Computed properties of Mg2Cd8S6Te3Se (Pm)

This crystal was built from PbCd4S3Se2 (R3m; itself made from CdS by substitution) by replacing Pb by Mg, then replacing 75% of the Se by Te in an ordered pattern.

Structure relaxed by HSE06 in the program VASP. Relaxed separately: r2SCAN (VASP).

Computing times, on virtual CPUs of a shared AMD EPYC server
Method | k-points | One run
HSE06 (VASP) | 4×2×1 | 7.2 min on 16 CPUs
r2SCAN (VASP) | 5×3×1 | 5.5 min on 4 CPUs
v2-sregTM (VASP) | 5×3×1 | 6 min on 2 CPUs
revM06 (VASP) | 3×2×1 | 4.3 min on 12 CPUs
One run is the wall time to compute the 20-atom cell from scratch, at fixed geometry with those k-points, plus any analysis of its bands, orbitals and charges, which differs between methods. Semilocal runs correct the energies, forces and stresses of HSE06 (VASP) for a coarse k-mesh, and a single run's time leaves them out.

Spin-orbit coupling is left out of the properties listed below, though the crystal holds Te. The formation energy's elemental references include the S8 molecule. The HSE06 k-mesh is coarse, which can put its gap about 0.05 eV off.

The crystal is monoclinic (Pm). Its primitive cell in POSCAR format:
Mg2Cd8S6Te3Se
1.0
-2.1509 3.7254 0
-6.448 -3.7227 0.0025
2.1442 1.2379 17.622
S Te Se Cd Mg
6 3 1 8 2
Direct
0 0.9474 0.8369
0.5 0.4441 0.8398
0.5 0.0504 0.6488
0 0.5499 0.6517
0 0.1544 0.4608
0.5 0.6539 0.4634
0 0.7459 0.2591
0.5 0.259 0.2562
0.5 0.8483 0.0452
0 0.3478 0.0418
0 0.0045 0.9808
0.5 0.4846 0.9844
0.5 0.0984 0.7933
0 0.5976 0.7969
0 0.2032 0.6058
0.5 0.7016 0.6081
0 0.805 0.4194
0.5 0.3076 0.4171
0.5 0.9019 0.2022
0 0.3946 0.1882

Property | HSE06 | r2SCAN
Band gap (eV) | 1.31 | 0.88
Formation energy (eV/atom) | −0.761 | −0.793
Volume per atom (Å³) | 28.22 | 28.15

In HSE06 the gap is direct in this ordered cell; the valence edge is mainly Te p; the conduction edge is mainly Cd s and S s. revM06 typically makes a semiconductor's gap 1.3 eV too wide. The hybrid revM06 in the program VASP disagrees on the band gap, giving 2.68 eV. Local-orbital PBEsol+D3(BJ) in the program GPAW disagrees on the band gap, giving 0.35 eV.

At 0 K, the machine-learned potential PET-OMAD-S finds no imaginary vibration in a supercell of 40 atoms. Its HSE06 energy of mixing from MgCd4S3Se2 and MgCd4S3Te2 in the R3m structure is +5 meV/atom.